Crystal record: CaAgSCl (R-3m)

CaAgSCl was derived from CaAgSeCl (R-3m) by replacing Se by S.

Structure relaxed by HSE06+D3 in the program VASP. Relaxed separately: r2SCAN+D3(BJ) (our DFT code) and the machine-learned potential PET-OMat-S+D3(BJ).

Computing times, on virtual CPUs of a shared AMD EPYC server
Method | k-points | One run
HSE06+D3 (VASP) | 3×3×3 | not given
r2SCAN+D3(BJ) (our DFT code) | 7×7×7 | 55 s on 1 CPU
r2SCAN+D4 (VASP) | 7×7×7 | not given
TM (VASP) | 7×7×7 | not given
HSEsol (our DFT code) | 4×4×4 | 39 s on 2 CPUs
PET-OMat-S+D3(BJ) | n/a | under 1 s on 1 CPU
One run is the wall time to compute the 8-atom cell from scratch, at fixed geometry with those k-points, plus any analysis of its bands, orbitals and charges, which differs between methods. Semilocal runs correct the energies, forces and stresses of HSE06+D3 (VASP) for a coarse k-mesh, and a single run's time leaves them out.

The formation energy's elemental references include the S8 molecule. HSE06+D3 (VASP): In tests on layered crystals, this functional mostly had a layer's own lattice within 1%, but put the layers 2 to 3% too far apart. The HSE06+D3 k-mesh is coarse, which can put its gap about 0.1 eV off.

Property | Method and value
Band gap (eV) | HSE06+D3 gives 2.95, r2SCAN+D3(BJ) gives 2.27
Formation energy (eV/atom) | r2SCAN+D3(BJ) gives −1.725, PET-OMat-S+D3(BJ) gives −1.605
Volume per atom (Å³) | HSE06+D3 gives 23.36, r2SCAN+D3(BJ) gives 22.84, PET-OMat-S+D3(BJ) gives 22.67
Bulk modulus (GPa) | PET-OMat-S+D3(BJ) gives 33
Harmonic-mean electron mass (m_e) | r2SCAN+D3(BJ) gives 0.502
Harmonic-mean hole mass (m_e) | r2SCAN+D3(BJ) gives 1.04

In HSE06+D3 the gap is direct; the valence edge is mainly S p and Ag d; the conduction edge is mainly Ag s, S s and S p. LDA in the program VASP disagrees on the harmonic-mean hole mass, giving 1.35 m_e.

At 0 K, HSE06+D3 finds no imaginary vibration at the zone centre.

The crystal is trigonal (R-3m). Its primitive cell in extended XYZ format, in Å:
8
Lattice="-4.1519 0 0 2.076 3.5957 0 0 -2.3971 -12.5186" pbc="T T T"
Cl -2.076 1.199 -1.478
Cl 0 0 -11.041
Ca -2.076 -1.199 -9.688
Ca 0 2.397 -2.83
S -2.076 1.199 -8.133
S 0 0 -4.386
Ag -2.076 1.199 -5.44
Ag 0 0 -7.079

Ca has 3 Cl at 2.75 and 3 S at 2.86 Å.